Relaxed structures: CdZn4SSe4

In CdZn4SSe4, every Cd atom was replaced by Mg, Hg or Pb. Each began in the structure of CdZn4SSe4, and the atoms and the lattice relaxed within its symmetry.

CdZn4SSe4 (I-4m2), relaxed in r2SCAN+rVV10 (our DFT code):
{"group": "I-4m2", "cell": {"a": 3.999, "c": 28.583}, "sites": [["Cd", "2b", 0, 0, 0.5], ["S", "2c", 0, 0.5, 0.25], ["Se", "4f", 0, 0.5, 0.059], ["Se", "4f", 0, 0.5, 0.657], ["Zn", "4e", 0, 0, 0.1079], ["Zn", "4e", 0, 0, 0.2939]]}

CdZn4SSe4 (I-4m2), relaxed in WC (SIESTA):
{"group": "I-4m2", "cell": {"a": 4.029, "c": 28.62}, "sites": [["Cd", "2b", 0, 0, 0.5], ["S", "2c", 0, 0.5, 0.25], ["Se", "4f", 0, 0.5, 0.0584], ["Se", "4f", 0, 0.5, 0.6569], ["Zn", "4e", 0, 0, 0.1075], ["Zn", "4e", 0, 0, 0.2936]]}

MgZn4SSe4 (I-4m2), relaxed in HSE06 (our DFT code):
{"group": "I-4m2", "cell": {"a": 4.021, "c": 28.56}, "sites": [["Mg", "2b", 0, 0, 0.5], ["S", "2c", 0, 0.5, 0.25], ["Se", "4f", 0, 0.5, 0.055], ["Se", "4f", 0, 0.5, 0.6551], ["Zn", "4e", 0, 0, 0.1052], ["Zn", "4e", 0, 0, 0.2949]]}

MgZn4SSe4 (I-4m2), relaxed in r2SCAN+rVV10 (our DFT code):
{"group": "I-4m2", "cell": {"a": 3.984, "c": 28.296}, "sites": [["Mg", "2b", 0, 0, 0.5], ["S", "2c", 0, 0.5, 0.25], ["Se", "4f", 0, 0.5, 0.0556], ["Se", "4f", 0, 0.5, 0.6555], ["Zn", "4e", 0, 0, 0.1057], ["Zn", "4e", 0, 0, 0.2946]]}

HgZn4SSe4 (I-4m2), relaxed in HSE06 (our DFT code):
{"group": "I-4m2", "cell": {"a": 4.046, "c": 28.869}, "sites": [["Hg", "2b", 0, 0, 0.5], ["S", "2c", 0, 0.5, 0.25], ["Se", "4f", 0, 0.5, 0.059], ["Se", "4f", 0, 0.5, 0.6568], ["Zn", "4e", 0, 0, 0.1077], ["Zn", "4e", 0, 0, 0.2941]]}

HgZn4SSe4 (I-4m2), relaxed in r2SCAN+rVV10 (our DFT code):
{"group": "I-4m2", "cell": {"a": 4.001, "c": 28.68}, "sites": [["Hg", "2b", 0, 0, 0.5], ["S", "2c", 0, 0.5, 0.25], ["Se", "4f", 0, 0.5, 0.06], ["Se", "4f", 0, 0.5, 0.6573], ["Zn", "4e", 0, 0, 0.1084], ["Zn", "4e", 0, 0, 0.2938]]}

PbZn4SSe4 (I-4m2), unstable to distortion according to a learned potential, relaxed in HSE06 (our DFT code):
{"group": "I-4m2", "cell": {"a": 4.073, "c": 30.317}, "sites": [["Pb", "2b", 0, 0, 0.5], ["S", "2c", 0, 0.5, 0.25], ["Se", "4f", 0, 0.5, 0.0693], ["Se", "4f", 0, 0.5, 0.6621], ["Zn", "4e", 0, 0, 0.1157], ["Zn", "4e", 0, 0, 0.2916]]}

PbZn4SSe4 (I-4m2), unstable to distortion according to a learned potential, relaxed in r2SCAN+rVV10 (our DFT code):
{"group": "I-4m2", "cell": {"a": 4.019, "c": 30.183}, "sites": [["Pb", "2b", 0, 0, 0.5], ["S", "2c", 0, 0.5, 0.25], ["Se", "4f", 0, 0.5, 0.0701], ["Se", "4f", 0, 0.5, 0.6625], ["Zn", "4e", 0, 0, 0.1162], ["Zn", "4e", 0, 0, 0.2913]]}

PbZn4SSe4 (I-4m2), unstable to distortion according to a learned potential, relaxed in WC (SIESTA):
{"group": "I-4m2", "cell": {"a": 4.06, "c": 30.163}, "sites": [["Pb", "2b", 0, 0, 0.5], ["S", "2c", 0, 0.5, 0.25], ["Se", "4f", 0, 0.5, 0.0698], ["Se", "4f", 0, 0.5, 0.6627], ["Zn", "4e", 0, 0, 0.1162], ["Zn", "4e", 0, 0, 0.2909]]}

MgZn4SSe4 (I-4m2), held on the lattice of CdZn4SSe4, relaxed in HSE06 (our DFT code):
{"group": "I-4m2", "cell": {"a": 4.042, "c": 28.823}, "sites": [["Mg", "2b", 0, 0, 0.5], ["S", "2c", 0, 0.5, 0.25], ["Se", "4f", 0, 0.5, 0.0551], ["Se", "4f", 0, 0.5, 0.6551], ["Zn", "4e", 0, 0, 0.1052], ["Zn", "4e", 0, 0, 0.295]]}

MgZn4SSe4 (I-4m2), held on the lattice of CdZn4SSe4, relaxed in r2SCAN+rVV10 (our DFT code):
{"group": "I-4m2", "cell": {"a": 3.999, "c": 28.584}, "sites": [["Mg", "2b", 0, 0, 0.5], ["S", "2c", 0, 0.5, 0.25], ["Se", "4f", 0, 0.5, 0.0556], ["Se", "4f", 0, 0.5, 0.6555], ["Zn", "4e", 0, 0, 0.1057], ["Zn", "4e", 0, 0, 0.2947]]}
